Relaxed structures: Ti6Ni7Al16

In Ti6Ni7Al16, one Al atom in 16 (12-fold site) was replaced by Ge or Sn. All runs used one cell of 29 atoms, in which the atoms and the lattice relaxed.

Ge substituting for Al (12-fold site) in Ti6Ni7Al16 (Fm-3m), 1 in 16, relaxed in r2SCAN:
{"group": "R3m", "cell": {"a": 8.284, "c": 20.338}, "sites": [["Al", "3a", 0, 0, 0.1189], ["Al", "3a", 0, 0, 0.3367], ["Al", "3a", 0, 0, 0.8808], ["Al", "9b", 0.0172, 0.5086, 0.6267], ["Al", "9b", 0.1025, 0.5512, 0.8875], ["Al", "9b", 0.1752, 0.3505, 0.7074], ["Al", "9b", 0.2158, 0.4316, 0.4464], ["Ge", "3a", 0, 0, 0.6586], ["Ni", "3a", 0, 0, 0], ["Ni", "9b", 0.0014, 0.5007, 0.4995], ["Ni", "9b", 0.1675, 0.335, 0.3334], ["Ti", "9b", 0.0857, 0.5429, 0.2286], ["Ti", "9b", 0.2109, 0.4217, 0.1056]]}

Ge substituting for Al (12-fold site) in Ti6Ni7Al16 (Fm-3m), 1 in 16, relaxed in PBEsol:
{"group": "R3m", "cell": {"a": 8.269, "c": 20.301}, "sites": [["Al", "3a", 0, 0, 0.119], ["Al", "3a", 0, 0, 0.3375], ["Al", "3a", 0, 0, 0.8808], ["Al", "9b", 0.0171, 0.5086, 0.6267], ["Al", "9b", 0.1001, 0.55, 0.8872], ["Al", "9b", 0.1752, 0.3503, 0.7074], ["Al", "9b", 0.2146, 0.4292, 0.4467], ["Ge", "3a", 0, 0, 0.6577], ["Ni", "3a", 0, 0, 0], ["Ni", "9b", 0.0014, 0.5007, 0.4995], ["Ni", "9b", 0.1677, 0.3353, 0.3333], ["Ti", "9b", 0.0864, 0.5432, 0.2286], ["Ti", "9b", 0.2112, 0.4224, 0.1057]]}

Ge substituting for Al (12-fold site) in Ti6Ni7Al16 (Fm-3m), 1 in 16, relaxed in HSE06:
{"group": "R3m", "cell": {"a": 8.28, "c": 20.334}, "sites": [["Al", "3a", 0, 0, 0.1189], ["Al", "3a", 0, 0, 0.3369], ["Al", "3a", 0, 0, 0.8807], ["Al", "9b", 0.0174, 0.5087, 0.6265], ["Al", "9b", 0.1022, 0.5511, 0.8874], ["Al", "9b", 0.1753, 0.3505, 0.7074], ["Al", "9b", 0.2154, 0.4308, 0.4464], ["Ge", "3a", 0, 0, 0.6587], ["Ni", "3a", 0, 0, 0.9999], ["Ni", "9b", 0.0016, 0.5008, 0.4993], ["Ni", "9b", 0.1676, 0.3351, 0.3333], ["Ti", "9b", 0.0907, 0.5453, 0.2274], ["Ti", "9b", 0.2136, 0.4272, 0.1072]]}

Sn substituting for Al (12-fold site) in Ti6Ni7Al16 (Fm-3m), 1 in 16, relaxed in r2SCAN:
{"group": "R3m", "cell": {"a": 8.349, "c": 20.447}, "sites": [["Al", "3a", 0, 0, 0.1201], ["Al", "3a", 0, 0, 0.6629], ["Al", "3a", 0, 0, 0.88], ["Al", "9b", 0.0248, 0.5124, 0.6247], ["Al", "9b", 0.0985, 0.5493, 0.8879], ["Al", "9b", 0.1746, 0.3491, 0.7065], ["Al", "9b", 0.217, 0.434, 0.4457], ["Ni", "3a", 0, 0, 0.0012], ["Ni", "9b", 0.1674, 0.3348, 0.8338], ["Ni", "9b", 0.1716, 0.3432, 0.3321], ["Sn", "3a", 0, 0, 0.3416], ["Ti", "9b", 0.0914, 0.5457, 0.2269], ["Ti", "9b", 0.2042, 0.4085, 0.107]]}

Sn substituting for Al (12-fold site) in Ti6Ni7Al16 (Fm-3m), 1 in 16, relaxed in PBEsol:
{"group": "R3m", "cell": {"a": 8.333, "c": 20.404}, "sites": [["Al", "3a", 0, 0, 0.1202], ["Al", "3a", 0, 0, 0.6619], ["Al", "3a", 0, 0, 0.88], ["Al", "9b", 0.0247, 0.5124, 0.6247], ["Al", "9b", 0.0963, 0.5482, 0.8877], ["Al", "9b", 0.1745, 0.349, 0.7065], ["Al", "9b", 0.2156, 0.4312, 0.4461], ["Ni", "3a", 0, 0, 0.0014], ["Ni", "9b", 0.1674, 0.3349, 0.8338], ["Ni", "9b", 0.1715, 0.343, 0.3322], ["Sn", "3a", 0, 0, 0.3426], ["Ti", "9b", 0.0926, 0.5463, 0.2266], ["Ti", "9b", 0.204, 0.408, 0.1069]]}

Sn substituting for Al (12-fold site) in Ti6Ni7Al16 (Fm-3m), 1 in 16, relaxed in HSE06:
{"group": "R3m", "cell": {"a": 8.344, "c": 20.45}, "sites": [["Al", "3a", 0, 0, 0.1202], ["Al", "3a", 0, 0, 0.3375], ["Al", "3a", 0, 0, 0.8799], ["Al", "9b", 0.016, 0.508, 0.6266], ["Al", "9b", 0.1001, 0.55, 0.8875], ["Al", "9b", 0.1792, 0.3585, 0.7087], ["Al", "9b", 0.2154, 0.4309, 0.4455], ["Ni", "3a", 0, 0, 0.9988], ["Ni", "9b", 0.0016, 0.5008, 0.4993], ["Ni", "9b", 0.0099, 0.505, 0.0011], ["Sn", "3a", 0, 0, 0.6593], ["Ti", "9b", 0.082, 0.541, 0.225], ["Ti", "9b", 0.2149, 0.4297, 0.1078]]}
